Computed properties of Al5N2As2Sb (R3m)

This crystal was built from Ga5N2As2Sb (R3m; itself made from GaAs by substitution) by replacing Ga by Al.

We optimised the atoms and lattice with plane-wave r2SCAN in our DFT code, keeping the symmetry. For comparison we relaxed it with PBEsol (our DFT code) and the machine-learned potential PET-OMAD-S.

Computing times, on virtual CPUs of a shared AMD EPYC server
Method | k-points | One run
r2SCAN (our DFT code) | 9×9×9 | 1.7 min on 1 CPU
r2SCAN (VASP) | 9×9×9 | not given
PBEsol (our DFT code) | 9×9×9 | 67 s on 1 CPU
HLE17 (VASP) | 9×9×9 | not given
r2SCAN+SOC (our DFT code) | 9×9×9 | 2.7 min on 2 CPUs
HISS+SOC (our DFT code) | 5×5×5 | 4.4 min on 8 CPUs
HSE06 (our DFT code) | 9×9×9 | 50 s on 16 CPUs
PET-OMAD-S | n/a | under 1 s on 1 CPU
One run is the wall time to compute the 10-atom cell from scratch, at fixed geometry with those k-points, plus any analysis of its bands, orbitals and charges, which differs between methods.

The density of states is a broadened average over interpolated bands, and can be 20% or more from the value at the Fermi level itself.

The crystal is trigonal (R3m). Its primitive cell in JSON:
{"lattice_angstrom": [[1.8482, 3.2012, 0.0], [-1.8482, 3.2012, 0.0], [0.0, -2.1341, 15.5723]], "species": ["N", "N", "Al", "Al", "Al", "Al", "Al", "As", "As", "Sb"], "fractional": [[0.5451, 0.5451, 0.6353], [0.161, 0.161, 0.483], [0.9923, 0.9923, 0.9768], [0.5854, 0.5854, 0.7562], [0.2011, 0.2011, 0.6034], [0.818, 0.818, 0.454], [0.3985, 0.3985, 0.1956], [0.9407, 0.9407, 0.822], [0.3471, 0.3471, 0.0412], [0.7609, 0.7609, 0.2826]]}

At 0 K, PBEsol finds no imaginary vibration at the zone centre, though PET-OMAD-S finds a vibration that is very soft or unstable.

Formation energy (eV/atom): r2SCAN gives −0.414, PBEsol gives −0.303, PET-OMAD-S gives −0.324
Volume per atom (Å³): r2SCAN gives 18.43, PBEsol gives 18.13, PET-OMAD-S gives 18.14
Bulk modulus (GPa): PBEsol gives 79, PET-OMAD-S gives 83
Density of states at E_F (states/eV per atom): r2SCAN gives 0.06, PBEsol gives 0.18

It has no band gap in r2SCAN. It has none in HSE06 either. With 13×13×13 k-points in place of 9×9×9, r2SCAN gives a density of states at E_F of 0.12 states/eV per atom.